Computed properties of CsAgBr3 (I4/mmm)

CsAgBr3 was derived from RbAgBr3 (I4/m) by replacing Rb by Cs.

The geometry is from r2SCAN (VASP, 450 eV cutoff) under symmetry constraints. Values from PBEsol (GPAW), the machine-learned potential PET-OMat-S and BEEF-vdW (VASP) follow a separate relaxation.

Computing times, on virtual CPUs of a shared Intel Xeon server
Method | k-points | One run
r2SCAN (VASP) | 6×6×6 | not given
r2SCAN (GPAW) | 6×6×6 | 4.1 min on 8 CPUs
PBEsol (GPAW) | 6×6×6 | 2 min on 6 CPUs
BEEF-vdW (VASP) | 6×6×6 | not given
r2SCAN+D3(BJ) (VASP) | 6×6×6 | not given
HSE06 (VASP) | 3×3×3 | not given
PET-OMat-S | n/a | under 1 s on 1 CPU
One run is the wall time to compute the 10-atom cell from scratch, at fixed geometry with those k-points, plus any analysis of its bands, orbitals and charges, which differs between methods.

The formation energy's elemental references include the Br2 molecule. BEEF-vdW is a GGA with nonlocal correlation for dispersion forces, fitted with surface chemistry in mind.

Property | Method and value
Formation energy (eV/atom) | r2SCAN gives −1.213, PBEsol gives −1.080, PET-OMat-S gives −1.063, BEEF-vdW gives −1.120
Volume per atom (Å³) | r2SCAN gives 32.54, PBEsol gives 30.88, PET-OMat-S gives 35.05, BEEF-vdW gives 36.48
Bulk modulus (GPa) | PET-OMat-S gives 11

It has no band gap in r2SCAN.

At 0 K, PET-OMat-S finds no imaginary vibration in a supercell of 80 atoms.

The crystal is tetragonal (I4/mmm). Its primitive cell in POSCAR format:
CsAgBr3
1.0
-3.8218 5.5699 -3.8218
3.8218 5.5699 3.8218
3.8218 -5.5699 -3.8218
Br Cs Ag
6 2 2
Direct
0.2302 0.2302 0
0.7698 0.7698 0
0.2603 0.2603 0.5206
0.7397 0.7397 0.4794
0.2603 0.7397 0
0.7397 0.2603 0
0.75 0.25 0.5
0.25 0.75 0.5
0 0 0
0.5 0.5 0

Ag has 6 Br at 2.56 to 3.01 Å.